Relaxed structures: AlSiP

Biaxial strain was applied to AlSiP in the (11-20) plane. Positive strain is tensile. Indices refer to the conventional cell of the ordered crystal (R3m). The atoms and the rest of the lattice relaxed, so that the only stress is the imposed one.

AlSiP (R3m), relaxed in LDA (SIESTA):
{"group": "R3m", "cell": {"a": 3.836, "c": 28.556}, "sites": [["Al", "3a", 0, 0, 0], ["Al", "3a", 0, 0, 0.5555], ["P", "3a", 0, 0, 0.6377], ["P", "3a", 0, 0, 0.8604], ["Si", "3a", 0, 0, 0.0865], ["Si", "3a", 0, 0, 0.7805]]}

AlSiP (R3m), +0.75% biaxial strain in the (11-20) plane, relaxed in r2SCAN (VASP):
{"group": "Cm", "cell": {"a": 6.722, "b": 3.837, "c": 9.881, "beta": 103.11}, "sites": [["Al", "2a", 0.4439, 0, 0.3333], ["Al", "2a", 0.4998, 0.5, 0], ["P", "2a", 0.1405, 0, 0.4194], ["P", "2a", 0.3609, 0, 0.0873], ["Si", "2a", 0.2196, 0, 0.6579], ["Si", "2a", 0.4146, 0.5, 0.7401]]}

AlSiP (R3m), +0.75% biaxial strain in the (11-20) plane, relaxed in PBEsol (Quantum ESPRESSO):
{"group": "Cm", "cell": {"a": 6.713, "b": 3.83, "c": 9.869, "beta": 103.11}, "sites": [["Al", "2a", 0.4439, 0, 0.3333], ["Al", "2a", 0.4996, 0.5, 0.9997], ["P", "2a", 0.1407, 0, 0.4195], ["P", "2a", 0.3607, 0, 0.0871], ["Si", "2a", 0.2197, 0, 0.6581], ["Si", "2a", 0.4148, 0.5, 0.7402]]}

AlSiP (R3m), +0.75% biaxial strain in the (11-20) plane, relaxed in LDA (SIESTA):
{"group": "Cm", "cell": {"a": 6.695, "b": 3.82, "c": 9.846, "beta": 103.1}, "sites": [["Al", "2a", 0.444, 0, 0.3333], ["Al", "2a", 0.4996, 0.5, 0.9998], ["P", "2a", 0.1405, 0, 0.4191], ["P", "2a", 0.3607, 0, 0.0872], ["Si", "2a", 0.2196, 0, 0.658], ["Si", "2a", 0.4149, 0.5, 0.7406]]}

AlSiP (R3m), +1.5% biaxial strain in the (11-20) plane, relaxed in r2SCAN (VASP):
{"group": "Cm", "cell": {"a": 6.773, "b": 3.822, "c": 9.955, "beta": 103.11}, "sites": [["Al", "2a", 0.4434, 0, 0.3332], ["Al", "2a", 0.4996, 0.5, 0.9999], ["P", "2a", 0.1412, 0, 0.4196], ["P", "2a", 0.3597, 0, 0.0876], ["Si", "2a", 0.2197, 0, 0.6576], ["Si", "2a", 0.4157, 0.5, 0.7401]]}

AlSiP (R3m), +1.5% biaxial strain in the (11-20) plane, relaxed in PBEsol (Quantum ESPRESSO):
{"group": "Cm", "cell": {"a": 6.763, "b": 3.814, "c": 9.942, "beta": 103.11}, "sites": [["Al", "2a", 0.4434, 0, 0.3331], ["Al", "2a", 0.4994, 0.5, 0.9995], ["P", "2a", 0.1415, 0, 0.4198], ["P", "2a", 0.3593, 0, 0.0875], ["Si", "2a", 0.2197, 0, 0.6577], ["Si", "2a", 0.416, 0.5, 0.7402]]}

AlSiP (R3m), +1.5% biaxial strain in the (11-20) plane, relaxed in LDA (SIESTA):
{"group": "Cm", "cell": {"a": 6.744, "b": 3.804, "c": 9.92, "beta": 103.1}, "sites": [["Al", "2a", 0.4435, 0, 0.3331], ["Al", "2a", 0.4994, 0.5, 0.9996], ["P", "2a", 0.1414, 0, 0.4194], ["P", "2a", 0.3593, 0, 0.0876], ["Si", "2a", 0.2197, 0, 0.6577], ["Si", "2a", 0.4161, 0.5, 0.7406]]}

AlSiP (R3m), +2.25% biaxial strain in the (11-20) plane, relaxed in r2SCAN (VASP):
{"group": "Cm", "cell": {"a": 6.823, "b": 3.809, "c": 10.029, "beta": 103.11}, "sites": [["Al", "2a", 0.443, 0, 0.3331], ["Al", "2a", 0.4994, 0.5, 0.9998], ["P", "2a", 0.1419, 0, 0.4198], ["P", "2a", 0.3587, 0, 0.0879], ["Si", "2a", 0.2197, 0, 0.6572], ["Si", "2a", 0.4166, 0.5, 0.74]]}

AlSiP (R3m), +2.25% biaxial strain in the (11-20) plane, relaxed in PBEsol (Quantum ESPRESSO):
{"group": "Cm", "cell": {"a": 6.813, "b": 3.799, "c": 10.016, "beta": 103.11}, "sites": [["Al", "2a", 0.4429, 0, 0.333], ["Al", "2a", 0.4992, 0.5, 0.9994], ["P", "2a", 0.1422, 0, 0.4201], ["P", "2a", 0.3582, 0, 0.0878], ["Si", "2a", 0.2197, 0, 0.6574], ["Si", "2a", 0.4169, 0.5, 0.7402]]}

AlSiP (R3m), +2.25% biaxial strain in the (11-20) plane, relaxed in LDA (SIESTA):
{"group": "Cm", "cell": {"a": 6.794, "b": 3.79, "c": 9.993, "beta": 103.1}, "sites": [["Al", "2a", 0.443, 0, 0.333], ["Al", "2a", 0.4992, 0.5, 0.9995], ["P", "2a", 0.1421, 0, 0.4196], ["P", "2a", 0.3582, 0, 0.0879], ["Si", "2a", 0.2197, 0, 0.6573], ["Si", "2a", 0.4171, 0.5, 0.7406]]}

AlSiP (R3m), +2.25% biaxial strain in the (11-20) plane, other dimensions held, relaxed in r2SCAN (VASP):
{"group": "Cm", "cell": {"a": 6.823, "b": 3.852, "c": 10.029, "beta": 103.11}, "sites": [["Al", "2a", 0.4436, 0, 0.3333], ["Al", "2a", 0.4997, 0.5, 0.0001], ["P", "2a", 0.1411, 0, 0.4196], ["P", "2a", 0.3599, 0, 0.0877], ["Si", "2a", 0.2196, 0, 0.6574], ["Si", "2a", 0.4154, 0.5, 0.7398]]}

AlSiP (R3m), +2.25% biaxial strain in the (11-20) plane, other dimensions held, relaxed in PBEsol (Quantum ESPRESSO):
{"group": "Cm", "cell": {"a": 6.813, "b": 3.847, "c": 10.016, "beta": 103.11}, "sites": [["Al", "2a", 0.4436, 0, 0.3333], ["Al", "2a", 0.4995, 0.5, 0.9998], ["P", "2a", 0.1413, 0, 0.4198], ["P", "2a", 0.3597, 0, 0.0875], ["Si", "2a", 0.2196, 0, 0.6576], ["Si", "2a", 0.4155, 0.5, 0.7399]]}

AlSiP (R3m), +2.25% biaxial strain in the (11-20) plane, other dimensions held, relaxed in LDA (SIESTA):
{"group": "Cm", "cell": {"a": 6.794, "b": 3.836, "c": 9.993, "beta": 103.1}, "sites": [["Al", "2a", 0.4436, 0, 0.3333], ["Al", "2a", 0.4995, 0.5, 0.9998], ["P", "2a", 0.1412, 0, 0.4193], ["P", "2a", 0.3597, 0, 0.0876], ["Si", "2a", 0.2196, 0, 0.6575], ["Si", "2a", 0.4157, 0.5, 0.7403]]}
